Relaxed structures: Ga6Al2P3As5

One point defect at a time was put into Ga6Al2P3As5: Ga-on-Al antisite (site 1 of 2); P vacancy (site 2 of 3); As vacancy (site 2 of 5). The perfect cell has 32 atoms. Its lattice was held, and the atoms relaxed.

Ga6Al2P3As5 (Pm), relaxed in r2SCAN+D3(BJ):
{"group": "Pm", "cell": {"a": 7.872, "b": 3.937, "c": 11.115, "beta": 90.02}, "sites": [["Al", "1b", 0.4945, 0.5, 0.4982], ["Al", "1b", 0.5057, 0.5, 0.9963], ["As", "1a", 0.0001, 0, 0.1246], ["As", "1a", 0.4994, 0, 0.1251], ["As", "1a", 0.5004, 0, 0.6251], ["As", "1b", 0.2489, 0.5, 0.8733], ["As", "1b", 0.7515, 0.5, 0.3776], ["Ga", "1a", 0.2439, 0, 0.7466], ["Ga", "1a", 0.2483, 0, 0.2556], ["Ga", "1a", 0.7512, 0, 0.251], ["Ga", "1a", 0.7565, 0, 0.751], ["Ga", "1b", 0.0043, 0.5, 0.5041], ["Ga", "1b", 0.9955, 0.5, 0.9972], ["P", "1a", 0, 0, 0.6246], ["P", "1b", 0.2473, 0.5, 0.377], ["P", "1b", 0.7523, 0.5, 0.8725]]}

A neutral Ga-on-Al antisite (site 1 of 2) in Ga6Al2P3As5 (Pm), 32-atom cell, relaxed in r2SCAN:
32
Lattice="0 -7.9073 0 7.9072 0 0 0 -3.9536 11.1781" pbc="T T T"
Al 3.998 -7.907 0.04
Ga 7.872 -7.907 0.028
Al 3.998 -3.954 0.041
Ga 7.872 -3.954 0.034
As 1.967 -7.907 1.415
P 5.949 -7.907 1.422
As 1.969 -3.954 1.418
P 5.947 -3.954 1.426
Ga 1.929 -5.933 2.833
Ga 5.98 -5.933 2.785
Ga 1.929 -1.975 2.833
Ga 5.98 -1.974 2.785
P 0.001 -5.931 4.195
As 3.955 -5.929 4.191
P 0.001 -1.976 4.195
As 3.955 -1.978 4.191
Ga 0.036 -7.907 5.542
Ga 0.034 -3.954 5.543
Ga 3.913 -7.907 5.609
Al 3.91 -3.954 5.615
P 1.96 -7.907 6.96
As 5.944 -7.907 6.959
P 1.955 -3.954 6.964
As 5.943 -3.954 6.958
Ga 1.965 -9.882 8.319
Ga 1.965 -5.933 8.319
Ga 5.938 -9.884 8.373
Ga 5.938 -5.931 8.373
As 0.001 -9.882 9.783
As 3.949 -9.884 9.78
As 0.001 -5.933 9.783
As 3.949 -5.931 9.78

A neutral Ga-on-Al antisite (site 1 of 2) in Ga6Al2P3As5 (Pm), 32-atom cell, relaxed in PBEsol:
32
Lattice="0 -7.8939 0 7.897 0 -0.0011 -0.0015 -3.947 11.153" pbc="T T T"
Al 3.996 -7.894 0.043
Ga 7.861 -7.894 0.027
Al 3.996 -3.947 0.044
Ga 7.86 -3.947 0.034
As 1.963 -7.894 1.412
P 5.945 -7.894 1.422
As 1.965 -3.947 1.416
P 5.943 -3.947 1.427
Ga 1.924 -5.923 2.828
Ga 5.975 -5.923 2.778
Ga 1.924 -1.971 2.828
Ga 5.975 -1.971 2.778
P 0 -5.921 4.187
As 3.95 -5.921 4.178
P 0 -1.973 4.187
As 3.95 -1.973 4.178
Ga 0.036 -7.894 5.527
Ga 0.034 -3.947 5.527
Ga 3.906 -7.894 5.597
Al 3.901 -3.947 5.603
P 1.955 -7.894 6.943
As 5.937 -7.894 6.94
P 1.947 -3.947 6.949
As 5.937 -3.947 6.94
Ga 1.959 -9.864 8.297
Ga 1.959 -5.923 8.297
Ga 5.929 -9.867 8.353
Ga 5.929 -5.921 8.353
As 0 -9.865 9.762
As 3.941 -9.867 9.753
As 0 -5.923 9.762
As 3.941 -5.921 9.753

A neutral Ga-on-Al antisite (site 1 of 2) in Ga6Al2P3As5 (Pm), 32-atom cell, relaxed in r2SCAN+D3(BJ):
32
Lattice="0 -7.8743 0 7.8717 0 0.0013 0.0018 -3.9372 11.1148" pbc="T T T"
Al 3.98 -7.874 0.041
Ga 7.836 -7.874 0.029
Al 3.981 -3.937 0.042
Ga 7.836 -3.937 0.035
As 1.959 -7.874 1.407
P 5.923 -7.874 1.416
As 1.961 -3.937 1.41
P 5.921 -3.937 1.42
Ga 1.92 -5.908 2.817
Ga 5.954 -5.908 2.77
Ga 1.92 -1.966 2.817
Ga 5.954 -1.966 2.77
P 0.001 -5.906 4.172
As 3.938 -5.904 4.167
P 0.001 -1.968 4.172
As 3.938 -1.97 4.167
Ga 0.037 -7.874 5.51
Ga 0.035 -3.937 5.511
Ga 3.897 -7.874 5.578
Al 3.893 -3.937 5.583
P 1.952 -7.874 6.921
As 5.919 -7.874 6.92
P 1.947 -3.937 6.926
As 5.918 -3.937 6.919
Ga 1.957 -9.841 8.272
Ga 5.913 -9.843 8.326
Ga 1.957 -5.908 8.272
Ga 5.913 -5.906 8.326
As 0.003 -9.841 9.728
As 3.932 -9.843 9.725
As 0.003 -5.908 9.728
As 3.932 -5.906 9.725

A neutral P vacancy (site 2 of 3) in Ga6Al2P3As5 (Pm), 32-atom cell, relaxed in r2SCAN:
31
Lattice="0 -7.9073 0 7.9072 0 0 0 -3.9536 11.1781" pbc="T T T"
Al 4.021 -7.907 0.027
Al 4.008 -3.954 0.047
Ga 7.894 -3.954 0.033
As 1.997 -7.907 1.414
P 5.998 -7.907 1.374
As 1.982 -3.954 1.458
P 5.935 -3.954 1.451
Ga 5.908 -5.964 2.792
Ga 5.908 -1.943 2.792
Ga 1.959 -5.951 2.858
Ga 1.959 -1.957 2.858
P 7.886 -5.901 4.18
P 7.886 -2.006 4.18
As 3.909 -6.041 4.316
As 3.909 -1.867 4.316
Ga 7.472 -7.907 5.292
Ga 0.023 -3.954 5.607
Al 3.898 -3.954 5.576
Al 3.547 -7.907 6.038
P 1.981 -3.954 6.948
As 5.835 -7.907 7.043
As 5.925 -3.954 6.978
Ga 2.146 -9.743 8.094
Ga 2.146 -6.071 8.094
Ga 6.024 -9.906 8.43
Ga 6.024 -5.908 8.43
As 0.166 -9.838 9.704
As 0.166 -5.977 9.704
As 3.996 -9.877 9.777
As 3.996 -5.938 9.777
Ga 0.06 -3.954 11.118

A neutral P vacancy (site 2 of 3) in Ga6Al2P3As5 (Pm), 32-atom cell, relaxed in PBEsol:
31
Lattice="0 -7.8939 0 7.897 0 -0.0011 -0.0015 -3.947 11.153" pbc="T T T"
Al 4.017 -7.894 0.026
Al 4.004 -3.947 0.049
Ga 7.88 -3.947 0.037
As 1.994 -7.894 1.411
P 6.001 -7.894 1.362
As 1.979 -3.947 1.459
P 5.928 -3.947 1.456
Ga 5.902 -5.961 2.789
Ga 5.902 -1.933 2.789
Ga 1.962 -5.942 2.857
Ga 1.962 -1.952 2.857
P 7.879 -5.888 4.168
P 7.879 -2.005 4.168
As 3.907 -6.051 4.318
As 3.907 -1.843 4.318
Ga 7.459 -7.894 5.282
Ga 0.019 -3.947 5.593
Al 3.886 -3.947 5.556
Al 3.494 -7.894 6.061
P 1.973 -3.947 6.935
As 5.806 -7.894 7.024
As 5.911 -3.947 6.961
Ga 2.147 -9.71 8.056
Ga 2.147 -6.078 8.056
Ga 6.022 -9.887 8.41
Ga 6.022 -5.9 8.41
As 3.986 -9.858 9.745
As 0.18 -9.814 9.675
As 0.18 -5.974 9.675
As 3.986 -5.93 9.745
Ga 0.064 -3.947 11.082

A neutral P vacancy (site 2 of 3) in Ga6Al2P3As5 (Pm), 32-atom cell, relaxed in r2SCAN+D3(BJ):
31
Lattice="0 -7.8743 0 7.8717 0 0.0013 0.0018 -3.9372 11.1148" pbc="T T T"
Al 4.001 -7.874 0.024
Al 3.99 -3.937 0.048
Ga 7.858 -3.937 0.037
As 1.989 -7.874 1.405
P 5.976 -7.874 1.36
As 1.974 -3.937 1.452
P 5.908 -3.937 1.45
Ga 1.954 -5.927 2.843
Ga 5.883 -5.944 2.78
Ga 1.954 -1.948 2.843
Ga 5.883 -1.93 2.78
P 7.854 -5.877 4.16
P 7.854 -1.997 4.16
As 3.893 -6.024 4.298
As 3.893 -1.851 4.298
Ga 7.444 -7.874 5.271
Al 3.881 -3.937 5.542
Ga 0.025 -3.937 5.576
Al 3.506 -7.874 6.025
P 1.974 -3.937 6.912
As 5.898 -3.937 6.939
As 5.8 -7.874 7.002
Ga 2.139 -9.691 8.037
Ga 2.139 -6.058 8.037
Ga 5.999 -9.863 8.382
Ga 5.999 -5.885 8.382
As 0.173 -9.792 9.644
As 0.173 -5.957 9.644
As 3.976 -9.834 9.718
As 3.976 -5.915 9.718
Ga 0.066 -3.937 11.046

A neutral As vacancy (site 2 of 5) in Ga6Al2P3As5 (Pm), 32-atom cell, spin-polarized, relaxed in r2SCAN:
31
Lattice="0 -7.9073 0 7.9072 0 0 0 -3.9536 11.1781" pbc="T T T"
Ga 0.003 -3.943 0.015
Ga 0.003 -0.011 0.015
As 2.032 -7.95 1.364
P 5.971 -7.926 1.39
As 2.032 -3.911 1.364
P 5.971 -3.935 1.39
Ga 5.973 -5.93 2.749
Ga 1.992 -5.93 2.77
Ga 5.99 -1.977 2.78
Ga 1.927 -1.977 2.856
P 0.024 -5.93 4.143
As 3.973 -5.93 4.183
As 3.969 -1.977 4.2
P 7.887 -1.977 4.223
Al 3.915 -7.905 5.623
Ga 7.903 -7.869 5.568
Al 3.915 -3.956 5.623
Ga 7.903 -3.992 5.568
P 1.95 -7.899 6.962
As 5.899 -7.826 7.042
P 1.95 -3.962 6.962
As 5.899 -4.035 7.042
Ga 1.953 -9.884 8.305
Ga 5.944 -9.884 8.328
Ga 1.956 -5.93 8.342
Ga 5.659 -5.93 8.691
As 3.959 -9.884 9.754
As 7.906 -9.884 9.776
As 7.882 -5.93 9.776
Al 4.067 -7.803 11.134
Al 4.067 -4.058 11.134

A neutral As vacancy (site 2 of 5) in Ga6Al2P3As5 (Pm), 32-atom cell, spin-polarized, relaxed in PBEsol:
31
Lattice="0 -7.8939 0 7.897 0 -0.0011 -0.0015 -3.947 11.153" pbc="T T T"
Ga 0.004 -3.934 0.017
Ga 0.004 -0.013 0.017
As 2.037 -7.944 1.356
P 5.959 -7.919 1.378
As 2.037 -3.897 1.356
P 5.959 -3.922 1.378
Ga 5.958 -5.92 2.727
Ga 1.997 -5.92 2.753
Ga 5.987 -1.973 2.77
Ga 1.918 -1.973 2.858
P 0.023 -5.92 4.119
As 3.97 -5.92 4.171
As 3.967 -1.973 4.188
P 7.872 -1.973 4.227
Al 3.911 -7.892 5.615
Ga 7.892 -7.845 5.557
Ga 7.892 -3.996 5.557
Al 3.911 -3.949 5.615
P 1.947 -7.88 6.953
As 5.892 -7.797 7.039
P 1.947 -3.961 6.953
As 5.892 -4.043 7.039
Ga 1.948 -9.867 8.285
Ga 5.933 -9.867 8.306
Ga 1.978 -5.92 8.346
Ga 5.62 -5.92 8.708
As 3.95 -9.867 9.733
As 7.869 -5.92 9.749
As 7.892 -9.867 9.754
Al 4.061 -7.748 11.076
Al 4.061 -4.093 11.076

A neutral As vacancy (site 2 of 5) in Ga6Al2P3As5 (Pm), 32-atom cell, spin-polarized, relaxed in r2SCAN+D3(BJ):
31
Lattice="0 -7.8743 0 7.8717 0 0.0013 0.0018 -3.9372 11.1148" pbc="T T T"
Ga 0.002 -3.923 0.013
Ga 0.002 -0.014 0.013
As 2.026 -7.923 1.351
P 5.94 -7.898 1.378
As 2.026 -3.889 1.351
P 5.94 -3.914 1.378
Ga 1.988 -5.906 2.745
Ga 5.941 -5.906 2.724
Ga 1.915 -1.969 2.845
Ga 5.964 -1.969 2.766
P 0.023 -5.906 4.109
As 3.956 -5.906 4.158
As 3.952 -1.969 4.179
P 7.848 -1.969 4.212
Ga 7.87 -7.828 5.543
Ga 7.87 -3.983 5.543
Al 3.897 -7.871 5.593
Al 3.897 -3.941 5.593
P 1.943 -7.859 6.93
P 1.943 -3.953 6.93
As 5.87 -7.787 7.01
As 5.87 -4.025 7.01
Ga 1.945 -9.843 8.254
Ga 5.918 -9.843 8.282
Ga 1.984 -5.906 8.325
Ga 5.623 -5.906 8.661
As 0.001 -9.843 9.721
As 3.94 -9.843 9.7
As 7.851 -5.906 9.715
Al 4.05 -7.749 11.053
Al 4.05 -4.063 11.053
